Crystal record: Zr5IrGa2 (I4/mmm)

Zr5IrGa2 was modelled from Ti5IrGa2 (I4/mmm) by replacing Ti by Zr.

The geometry is from r2SCAN (our DFT code, 500 eV cutoff) under symmetry constraints. Single-point runs followed with optB88-vdW (VASP). Values from PBEsol (our DFT code) and the machine-learned potential MACE-MPA-0 follow a separate relaxation.

Computing times, on virtual CPUs of a shared Intel Xeon server
Method | k-points | One run
r2SCAN (our DFT code) | 8×8×8 | 1.8 min on 1 CPU
PBEsol (our DFT code) | 8×8×8 | 71 s on 1 CPU
optB88-vdW (VASP) | 8×8×8 | not given
r2SCAN+SOC (our DFT code) | 8×8×8 | 76 s on 2 CPUs
MACE-MPA-0 | n/a | under 1 s on 1 CPU
One run is the wall time to compute the 8-atom cell from scratch, at fixed geometry with those k-points, plus any analysis of its bands, orbitals and charges, which differs between methods.

The density of states is a broadened average over interpolated bands, and can be 20% or more from the value at the Fermi level itself.

Tetragonal, I4/mmm (No. 139), with a = 4.891 Å, c = 12.819 Å
Zr 2a (0, 0, 0), 8g (0, 1/2, 0.1244)
Ga 4e (0, 0, 0.2444)
Ir 2b (0, 0, 1/2)

At 0 K, PBEsol finds no imaginary vibration at the zone centre.

Property | r2SCAN | PBEsol | MACE-MPA-0 | optB88-vdW
Formation energy (eV/atom) | −0.481 | −0.476 | −0.440 | n/a
Volume per atom (Å³) | 19.17 | 18.58 | 19.36 | n/a
Bulk modulus (GPa) | 125 | 130 | 127 | n/a
Density of states at E_F (states/eV per atom) | 0.66 | 0.73 | n/a | 0.81
Shear modulus (GPa) | 46 | 47 | 32 | n/a
Debye temperature from elasticity (K) | 291 | 293 | 244 | n/a
Highest phonon at Γ (cm⁻¹) | n/a | 227 | 183 | n/a

It has no band gap in r2SCAN, and the states at the Fermi level are mainly Zr d.